Crystal record: Y5GeTe4 (I4/m)

The starting structure is a calculated one from the Alexandria database (agm003658637).

The geometry is from r2SCAN (our DFT code, 500 eV cutoff) under symmetry constraints. Values from PBEsol (our DFT code) and the machine-learned potential PET-OMAD-S follow a separate relaxation.

Computing times, on virtual CPUs of a shared AMD EPYC server
Method | k-points | One run
r2SCAN (our DFT code) | 6×6×6 | 87 s on 1 CPU
r2SCAN (VASP) | 6×6×6 | not given
PBEsol (our DFT code) | 6×6×6 | 45 s on 1 CPU
OFR2 (VASP) | 6×6×6 | not given
r2SCAN+rVV10 (our DFT code) | 6×6×6 | 48 s on 1 CPU
HSE06 (our DFT code) | 6×6×6 | 74 s on 12 CPUs
HSEsol (our DFT code) | 6×6×6 | 44 s on 12 CPUs
PET-OMAD-S | n/a | under 1 s on 1 CPU
One run is the wall time to compute the 10-atom cell from scratch, at fixed geometry with those k-points, plus any analysis of its bands, orbitals and charges, which differs between methods.

The density of states is a broadened average over interpolated bands, and can be 20% or more from the value at the Fermi level itself.

The crystal is tetragonal (I4/m). Its primitive cell in fractional coordinates:
a, b, c = 7.511, 7.511, 7.511 Å; α, β, γ = 99.47°, 99.47°, 132.13°
Ge 0.5 0.5 0
Y 0 0 0
Y 0.2258 0.4042 0.63
Y 0.7742 0.5958 0.37
Y 0.5958 0.2258 0.8216
Y 0.4042 0.7742 0.1784
Te 0.0925 0.6947 0.7872
Te 0.9075 0.3053 0.2128
Te 0.3053 0.0925 0.3979
Te 0.6947 0.9075 0.6021

At 0 K, PBEsol finds no imaginary vibration at the zone centre.

Property | r2SCAN | PBEsol | PET-OMAD-S
Formation energy (eV/atom) | −1.540 | −1.368 | −1.385
Volume per atom (Å³) | 28.72 | 27.48 | 27.23
Bulk modulus (GPa) | n/a | 67 | 66
Density of states at E_F (states/eV per atom) | 0.50 | 0.50 | n/a
Shear modulus (GPa) | n/a | 35 | 28
Debye temperature from elasticity (K) | n/a | 261 | 235
Highest phonon at Γ (cm⁻¹) | n/a | 211 | 210

It has no band gap in r2SCAN, and the states at the Fermi level are mainly Y d. It has none in HSE06 or HSEsol either.